Relaxed structures: MgCd4Se5

Films of MgCd4Se5 with (100) faces were cut to different thicknesses. Each has the bulk's composition, and bare surfaces. Indices refer to the conventional cell of the ordered crystal (I-4m2). On the cubic axes of the simpler crystal in which Mg and Cd aren't told apart, (100) is of the type {110}. The in-plane lattice was held at the bulk's, and all atoms relaxed.

The (100) surface of MgCd4Se5 (I-4m2), 4.3 Å film, relaxed in PBEsol (Quantum ESPRESSO):
20
Lattice="4.293 0 0 0 30.1613 0 0 0 15.147" pbc="T T F"
Se 0 1.208 6.24
Se 0 7.278 6.294
Se 0 13.469 6.311
Se 0 19.294 6.265
Se 0 25.451 6.304
Mg 2.147 0.278 7.194
Cd 2.147 6.205 7.263
Cd 2.147 12.384 7.255
Cd 2.147 18.25 7.27
Cd 2.147 24.369 7.264
Cd 0 3.169 7.877
Cd 0 9.289 7.883
Cd 0 21.285 7.884
Cd 0 27.465 7.892
Mg 0 15.359 7.953
Se 2.147 10.371 8.843
Se 2.147 28.55 8.836
Se 2.147 4.213 8.882
Se 2.147 16.288 8.907
Se 2.147 22.358 8.853

The (100) surface of MgCd4Se5 (I-4m2), 6.4 Å film, relaxed in PBEsol (Quantum ESPRESSO):
30
Lattice="4.293 0 0 0 30.1613 0 0 0 17.2939" pbc="T T F"
Se 0 1.401 6.322
Se 0 7.485 6.322
Se 0 19.604 6.324
Se 0 25.707 6.326
Se 0 13.623 6.395
Mg 2.147 0.215 6.858
Cd 2.147 6.203 6.932
Cd 2.147 18.325 6.936
Cd 2.147 24.427 6.938
Cd 2.147 12.331 6.973
Cd 0 2.651 8.647
Se 2.147 4.241 8.647
Cd 0 8.742 8.647
Se 2.147 10.332 8.647
Mg 0 14.882 8.647
Se 2.147 16.357 8.647
Cd 0 20.867 8.647
Se 2.147 22.46 8.647
Cd 0 26.982 8.647
Se 2.147 28.564 8.647
Cd 2.147 12.331 10.321
Mg 2.147 0.215 10.435
Cd 2.147 6.203 10.362
Cd 2.147 18.325 10.357
Cd 2.147 24.427 10.356
Se 0 13.623 10.898
Se 0 1.401 10.972
Se 0 7.485 10.972
Se 0 19.604 10.97
Se 0 25.707 10.968

The (100) surface of MgCd4Se5 (I-4m2), 8.6 Å film, relaxed in PBEsol (Quantum ESPRESSO):
40
Lattice="4.293 0 0 0 30.1613 0 0 0 19.4409" pbc="T T F"
Se 0 7.477 6.244
Se 0 1.369 6.31
Se 0 13.622 6.316
Se 0 19.55 6.264
Se 0 25.663 6.318
Mg 2.147 0.285 7.062
Cd 2.147 6.295 7.05
Cd 2.147 12.418 7.067
Cd 2.147 18.362 7.064
Cd 2.147 24.466 7.108
Cd 0 8.908 8.418
Cd 0 20.967 8.447
Cd 0 2.835 8.455
Mg 0 14.976 8.469
Cd 0 27.064 8.515
Se 2.147 10.43 8.724
Se 2.147 16.398 8.743
Se 2.147 4.358 8.762
Se 2.147 22.489 8.774
Se 2.147 28.599 8.8
Se 0 13.519 10.641
Se 0 1.317 10.698
Se 0 7.408 10.667
Se 0 19.438 10.679
Se 0 25.511 10.717
Cd 2.147 11.984 10.926
Cd 2.147 5.887 10.993
Cd 2.147 17.916 10.986
Cd 2.147 23.989 11.023
Mg 2.147 30.057 10.972
Cd 0 9.385 12.333
Cd 0 3.282 12.377
Mg 0 15.366 12.378
Cd 0 21.375 12.391
Cd 0 27.499 12.374
Se 2.147 10.582 13.123
Se 2.147 16.45 13.131
Se 2.147 28.703 13.125
Se 2.147 4.47 13.177
Se 2.147 22.558 13.197
